Relaxed structures: LaNiHgSi

Biaxial strain was applied to LaNiHgSi in the (001) plane. Positive strain is tensile. Indices refer to the conventional cell of the ordered crystal (Cmmm). The atoms and the rest of the lattice relaxed, so that the only stress is the imposed one.

LaNiHgSi (Cmmm), -1% biaxial strain in the (001) plane, relaxed in PBE:
{"group": "Cmmm", "cell": {"a": 4.195, "b": 17.658, "c": 4.457}, "sites": [["Hg", "2b", 0, 0.5, 0], ["Hg", "2d", 0, 0, 0.5], ["La", "4i", 0, 0.1528, 0], ["Ni", "4j", 0, 0.4128, 0.5], ["Si", "4j", 0, 0.2871, 0.5]]}

LaNiHgSi (Cmmm), +1% biaxial strain in the (001) plane, relaxed in PBE:
{"group": "Cmmm", "cell": {"a": 4.279, "b": 18.015, "c": 4.369}, "sites": [["Hg", "2b", 0, 0.5, 0], ["Hg", "2d", 0, 0, 0.5], ["La", "4i", 0, 0.1524, 0], ["Ni", "4j", 0, 0.4111, 0.5], ["Si", "4j", 0, 0.2865, 0.5]]}

LaNiHgSi (Cmmm), +2% biaxial strain in the (001) plane, relaxed in PBE:
{"group": "Cmmm", "cell": {"a": 4.322, "b": 18.194, "c": 4.325}, "sites": [["Hg", "2b", 0, 0.5, 0], ["Hg", "2d", 0, 0, 0.5], ["La", "4i", 0, 0.1523, 0], ["Ni", "4j", 0, 0.41, 0.5], ["Si", "4j", 0, 0.2861, 0.5]]}

LaNiHgSi (Cmmm), +2% biaxial strain in the (001) plane, other dimensions held, relaxed in PBE:
{"group": "Cmmm", "cell": {"a": 4.322, "b": 18.194, "c": 4.413}, "sites": [["Hg", "2b", 0, 0.5, 0], ["Hg", "2d", 0, 0, 0.5], ["La", "4i", 0, 0.1527, 0], ["Ni", "4j", 0, 0.411, 0.5], ["Si", "4j", 0, 0.2868, 0.5]]}
